Relaxed structures: TiCu2Al

In TiCu2Al, one Ti atom in 8 was replaced by Ca, Zn or Ge. All runs used one cell of 32 atoms, in which the atoms and the lattice relaxed.

TiCu2Al (Fm-3m), relaxed in SG4 (VASP):
{"group": "Fm-3m", "cell": {"a": 5.966}, "sites": [["Al", "4b", 0, 0, 0.5], ["Cu", "8c", 0.25, 0.25, 0.25], ["Ti", "4a", 0, 0, 0]]}

Ca substituting for Ti in TiCu2Al (Fm-3m), 1 in 8, relaxed in r2SCAN (our DFT code):
{"group": "Fm-3m", "cell": {"a": 12.056}, "sites": [["Al", "8c", 0.25, 0.25, 0.25], ["Al", "24e", 0, 0, 0.2535], ["Ca", "4a", 0, 0, 0], ["Cu", "32f", 0.1259, 0.1259, 0.3741], ["Cu", "32f", 0.1307, 0.1307, 0.1307], ["Ti", "4b", 0, 0, 0.5], ["Ti", "24d", 0, 0.25, 0.25]]}

Ca substituting for Ti in TiCu2Al (Fm-3m), 1 in 8, relaxed in PBEsol (our DFT code):
{"group": "Fm-3m", "cell": {"a": 12.006}, "sites": [["Al", "8c", 0.25, 0.25, 0.25], ["Al", "24e", 0, 0, 0.2531], ["Ca", "4a", 0, 0, 0], ["Cu", "32f", 0.1258, 0.1258, 0.3742], ["Cu", "32f", 0.1306, 0.1306, 0.1306], ["Ti", "4b", 0, 0, 0.5], ["Ti", "24d", 0, 0.25, 0.25]]}

Ca substituting for Ti in TiCu2Al (Fm-3m), 1 in 8, relaxed in SG4 (VASP):
{"group": "Fm-3m", "cell": {"a": 12.025}, "sites": [["Al", "8c", 0.25, 0.25, 0.25], ["Al", "24e", 0, 0, 0.2532], ["Ca", "4a", 0, 0, 0], ["Cu", "32f", 0.1258, 0.1258, 0.3742], ["Cu", "32f", 0.1305, 0.1305, 0.1305], ["Ti", "4b", 0, 0, 0.5], ["Ti", "24d", 0, 0.25, 0.25]]}

Ca substituting for Ti in TiCu2Al (Fm-3m), 1 in 8, relaxed in r2SCAN+SOC (our DFT code):
{"group": "Fm-3m", "cell": {"a": 12.056}, "sites": [["Al", "8c", 0.25, 0.25, 0.25], ["Al", "24e", 0, 0, 0.2535], ["Ca", "4a", 0, 0, 0], ["Cu", "32f", 0.1259, 0.1259, 0.3741], ["Cu", "32f", 0.1307, 0.1307, 0.1307], ["Ti", "4b", 0, 0, 0.5], ["Ti", "24d", 0, 0.25, 0.25]]}

Ca substituting for Ti in TiCu2Al (Fm-3m), 1 in 8, relaxed in HSE06 (our DFT code):
{"group": "Fm-3m", "cell": {"a": 12.114}, "sites": [["Al", "8c", 0.25, 0.25, 0.25], ["Al", "24e", 0, 0, 0.254], ["Ca", "4a", 0, 0, 0], ["Cu", "32f", 0.1258, 0.1258, 0.3742], ["Cu", "32f", 0.1305, 0.1305, 0.1305], ["Ti", "4b", 0, 0, 0.5], ["Ti", "24d", 0, 0.25, 0.25]]}

Zn substituting for Ti in TiCu2Al (Fm-3m), 1 in 8, relaxed in r2SCAN (our DFT code):
{"group": "Fm-3m", "cell": {"a": 11.945}, "sites": [["Al", "8c", 0.25, 0.25, 0.25], ["Al", "24e", 0, 0, 0.2505], ["Cu", "32f", 0.1222, 0.1222, 0.1222], ["Cu", "32f", 0.1258, 0.1258, 0.3742], ["Ti", "4b", 0, 0, 0.5], ["Ti", "24d", 0, 0.25, 0.25], ["Zn", "4a", 0, 0, 0]]}

Zn substituting for Ti in TiCu2Al (Fm-3m), 1 in 8, relaxed in PBEsol (our DFT code):
{"group": "Fm-3m", "cell": {"a": 11.901}, "sites": [["Al", "8c", 0.25, 0.25, 0.25], ["Al", "24e", 0, 0, 0.2506], ["Cu", "32f", 0.1224, 0.1224, 0.1224], ["Cu", "32f", 0.1258, 0.1258, 0.3742], ["Ti", "4b", 0, 0, 0.5], ["Ti", "24d", 0, 0.25, 0.25], ["Zn", "4a", 0, 0, 0]]}

Zn substituting for Ti in TiCu2Al (Fm-3m), 1 in 8, relaxed in SG4 (VASP):
{"group": "Fm-3m", "cell": {"a": 11.918}, "sites": [["Al", "8c", 0.25, 0.25, 0.25], ["Al", "24e", 0, 0, 0.2507], ["Cu", "32f", 0.1224, 0.1224, 0.1224], ["Cu", "32f", 0.1257, 0.1257, 0.3743], ["Ti", "4b", 0, 0, 0.5], ["Ti", "24d", 0, 0.25, 0.25], ["Zn", "4a", 0, 0, 0]]}

Zn substituting for Ti in TiCu2Al (Fm-3m), 1 in 8, relaxed in r2SCAN+SOC (our DFT code):
{"group": "Fm-3m", "cell": {"a": 11.945}, "sites": [["Al", "8c", 0.25, 0.25, 0.25], ["Al", "24e", 0, 0, 0.2505], ["Cu", "32f", 0.1222, 0.1222, 0.1222], ["Cu", "32f", 0.1258, 0.1258, 0.3742], ["Ti", "4b", 0, 0, 0.5], ["Ti", "24d", 0, 0.25, 0.25], ["Zn", "4a", 0, 0, 0]]}

Zn substituting for Ti in TiCu2Al (Fm-3m), 1 in 8, relaxed in HSE06 (our DFT code):
{"group": "Fm-3m", "cell": {"a": 12.006}, "sites": [["Al", "8c", 0.25, 0.25, 0.25], ["Al", "24e", 0, 0, 0.2508], ["Cu", "32f", 0.1225, 0.1225, 0.1225], ["Cu", "32f", 0.1259, 0.1259, 0.3741], ["Ti", "4b", 0, 0, 0.5], ["Ti", "24d", 0, 0.25, 0.25], ["Zn", "4a", 0, 0, 0]]}

Ge substituting for Ti in TiCu2Al (Fm-3m), 1 in 8, relaxed in r2SCAN (our DFT code):
{"group": "Fm-3m", "cell": {"a": 11.975}, "sites": [["Al", "8c", 0.25, 0.25, 0.25], ["Al", "24e", 0, 0, 0.2523], ["Cu", "32f", 0.1228, 0.1228, 0.1228], ["Cu", "32f", 0.126, 0.126, 0.374], ["Ge", "4a", 0, 0, 0], ["Ti", "4b", 0, 0, 0.5], ["Ti", "24d", 0, 0.25, 0.25]]}

Ge substituting for Ti in TiCu2Al (Fm-3m), 1 in 8, relaxed in PBEsol (our DFT code):
{"group": "Fm-3m", "cell": {"a": 11.932}, "sites": [["Al", "8c", 0.25, 0.25, 0.25], ["Al", "24e", 0, 0, 0.2524], ["Cu", "32f", 0.1233, 0.1233, 0.1233], ["Cu", "32f", 0.126, 0.126, 0.374], ["Ge", "4a", 0, 0, 0], ["Ti", "4b", 0, 0, 0.5], ["Ti", "24d", 0, 0.25, 0.25]]}

Ge substituting for Ti in TiCu2Al (Fm-3m), 1 in 8, relaxed in SG4 (VASP):
{"group": "Fm-3m", "cell": {"a": 11.947}, "sites": [["Al", "8c", 0.25, 0.25, 0.25], ["Al", "24e", 0, 0, 0.2524], ["Cu", "32f", 0.1231, 0.1231, 0.1231], ["Cu", "32f", 0.1259, 0.1259, 0.3741], ["Ge", "4a", 0, 0, 0], ["Ti", "4b", 0, 0, 0.5], ["Ti", "24d", 0, 0.25, 0.25]]}

Ge substituting for Ti in TiCu2Al (Fm-3m), 1 in 8, relaxed in r2SCAN+SOC (our DFT code):
{"group": "Fm-3m", "cell": {"a": 11.975}, "sites": [["Al", "8c", 0.25, 0.25, 0.25], ["Al", "24e", 0, 0, 0.2523], ["Cu", "32f", 0.1228, 0.1228, 0.1228], ["Cu", "32f", 0.126, 0.126, 0.374], ["Ge", "4a", 0, 0, 0], ["Ti", "4b", 0, 0, 0.5], ["Ti", "24d", 0, 0.25, 0.25]]}

Ge substituting for Ti in TiCu2Al (Fm-3m), 1 in 8, relaxed in HSE06 (our DFT code):
{"group": "Fm-3m", "cell": {"a": 12.034}, "sites": [["Al", "8c", 0.25, 0.25, 0.25], ["Al", "24e", 0, 0, 0.2525], ["Cu", "32f", 0.1232, 0.1232, 0.1232], ["Cu", "32f", 0.126, 0.126, 0.374], ["Ge", "4a", 0, 0, 0], ["Ti", "4b", 0, 0, 0.5], ["Ti", "24d", 0, 0.25, 0.25]]}
